Crystal record: SrTi2V2O9 (P1)

The starting structure is that of BaTi4O9 (Pmmn), with the Ti on one of its sites replaced by V, and Ba replaced by Sr.

Method
VASP relaxed the atoms and the lattice in PBE+U, with PBE PAW potentials (O, Ti_pv, V_pv, Sr_sv), a 520 eV cutoff, Gaussian smearing of 0.05 eV, U = 3.25 eV on V d and 6×2×4 k-points along the computed cell's own vectors. r2SCAN was run once at that geometry, with no U, from the same starting spins. The spins are collinear and spin–orbit coupling is left out, so no moment has an orbital part. An atom's moment is the part within a sphere round it, so the atoms' moments needn't add up to the cell's. In a test, such moments on V to Ni lay typically 0.2 to 0.4 μB from measured ordered moments. In a test, a search of spin orders like the one below ended with antiparallel spins for three in four known antiferromagnets, and with parallel ones for seven in eight ferromagnets.

Computing times, on virtual CPUs of a shared Intel Xeon server
Method | k-points | Work | Runs | Total CPU time
PBE+U (VASP) | 6×2×4 | 1 cell of 28 atoms, relaxed | 31 | 57 h
r2SCAN (VASP) | 6×2×4 | 1 cell of 28 atoms, fixed geometry | 1 | 4 h
A total includes any relaxation, mostly from another method's geometry, and further runs for band edges, spin states, other properties or references, whose cells and meshes can differ.

The PBE+U formation energy is against the pure elements, each relaxed by the same method but with no U on V. It includes the fitted corrections of Wang et al. (2021) that the Materials Project uses: −0.687 eV for each O and −1.700 eV for each V. In a test on known compounds, such values lay typically 0.05 eV per atom from measured enthalpies, and over 0.18 in one case of ten. It doesn't show whether the crystal is stable against other compounds.

Structure
The crystal is triclinic (P1). Its 28-atom cell in JSON:
{"lattice_angstrom": [[3.7484, 0.0098, 0.0279], [0.0379, 14.6538, 0.0383], [0.0479, 0.017, 6.3508]], "species": ["O", "O", "O", "O", "O", "O", "O", "O", "O", "O", "O", "O", "O", "O", "O", "O", "O", "O", "Ti", "Ti", "Ti", "Ti", "V", "V", "V", "V", "Sr", "Sr"], "fractional": [[0.5177, 0.5, 0.6387], [0.9647, 0.9998, 0.3582], [0.4955, 0.3461, 0.4339], [0.9865, 0.1536, 0.5605], [0.508, 0.6562, 0.4424], [0.9911, 0.8453, 0.5615], [0.4851, 0.4047, 0.044], [0.0021, 0.0952, 0.9511], [0.4987, 0.5944, 0.0516], [0.0052, 0.9049, 0.9506], [0.9916, 0.2571, 0.1495], [0.4953, 0.2427, 0.8461], [0.9987, 0.7429, 0.1525], [0.5049, 0.7569, 0.8497], [0.9954, 0.3541, 0.7424], [0.4906, 0.1454, 0.2527], [0.0088, 0.6445, 0.7493], [0.4944, 0.8549, 0.2533], [0.4906, 0.2919, 0.1876], [0.9973, 0.2078, 0.8066], [0.4986, 0.7074, 0.1923], [0.0064, 0.7925, 0.8103], [0.4675, 0.3801, 0.7369], [0.0191, 0.1198, 0.2573], [0.5383, 0.6203, 0.7427], [0.0226, 0.8797, 0.2586], [0.9639, 0.4969, 0.2549], [0.5612, 0.0007, 0.7343]]}

Spin moments in μB, in the same order of atoms:
PBE+U: −0.03 −0.02 −0.01 −0.01 −0.01 −0.01 0.00 0.00 0.00 0.00 0.00 0.00 0.00 0.00 −0.05 −0.06 −0.06 −0.06 0.02 0.02 0.02 0.02 1.02 1.01 1.01 1.01 0.00 0.00
r2SCAN: −0.04 −0.04 −0.01 −0.01 −0.01 −0.01 0.00 0.01 0.00 0.01 0.00 0.00 0.00 0.00 −0.07 −0.07 −0.07 −0.07 0.04 0.04 0.04 0.04 1.01 0.99 1.00 0.99 0.00 0.00

Results
Property | Method and value
Net spin moment of the 28-atom cell | PBE+U gives 4.00 μB, r2SCAN gives 4.00 μB
Formation energy | PBE+U gives −3.045 eV/atom
Volume | PBE+U gives 12.46 Å³ per atom

In PBE+U the state given has parallel spins, and a gap at the computed k-points. Its spins started with sizes of 0.6 μB on Ti and 3 μB on V. The crystal was first relaxed from a start with parallel spins, and two other patterns of signs were then tried at that geometry. The first state was taken further. The nearest other had antiparallel spins that cancel, and lay 97 meV per atom of V above it. An order that wasn't tried may lie lower. While the symmetry was kept, the lowest of these states had partly filled d levels and no gap. So it was relaxed again with no symmetry, which lets the d orbitals fill otherwise. That lowered it by 23 meV per atom, and gave the structure and values here. The orders weren't compared again. Any distortions of under 0.02 Å were then averaged out. The crystal started in the space group Pmmn and ended in P1. That change may belong to this one state at 0 K, and need not be seen in a sample.